Relaxed structures: Ru2GeSi

In Ru2GeSi, every Ru atom was replaced by Mo or Ir. Each began in the structure of Ru2GeSi, and the atoms and the lattice relaxed within its symmetry.

Ru2GeSi (Fm-3m), relaxed in PBEsol (our DFT code):
{"group": "Fm-3m", "cell": {"a": 5.91}, "sites": [["Ge", "4b", 0, 0, 0.5], ["Ru", "8c", 0.25, 0.25, 0.25], ["Si", "4a", 0, 0, 0]]}

Mo2GeSi (Fm-3m), relaxed in LDA (Quantum ESPRESSO):
{"group": "Fm-3m", "cell": {"a": 6.072}, "sites": [["Ge", "4b", 0, 0, 0.5], ["Mo", "8c", 0.25, 0.25, 0.25], ["Si", "4a", 0, 0, 0]]}

Ir2GeSi (Fm-3m), spin-polarized, unstable to distortion according to a learned potential, relaxed in LDA (Quantum ESPRESSO):
{"group": "Fm-3m", "cell": {"a": 6.006}, "sites": [["Ge", "4b", 0, 0, 0.5], ["Ir", "8c", 0.25, 0.25, 0.25], ["Si", "4a", 0, 0, 0]]}

Mo2GeSi (Fm-3m), held on the lattice of Ru2GeSi, spin-polarized, relaxed in PBEsol (our DFT code):
{"group": "Fm-3m", "cell": {"a": 5.91}, "sites": [["Ge", "4b", 0, 0, 0.5], ["Mo", "8c", 0.25, 0.25, 0.25], ["Si", "4a", 0, 0, 0]]}

Mo2GeSi (Fm-3m), held on the lattice of Ru2GeSi, spin-polarized, relaxed in LDA (Quantum ESPRESSO):
{"group": "Fm-3m", "cell": {"a": 5.873}, "sites": [["Ge", "4b", 0, 0, 0.5], ["Mo", "8c", 0.25, 0.25, 0.25], ["Si", "4a", 0, 0, 0]]}
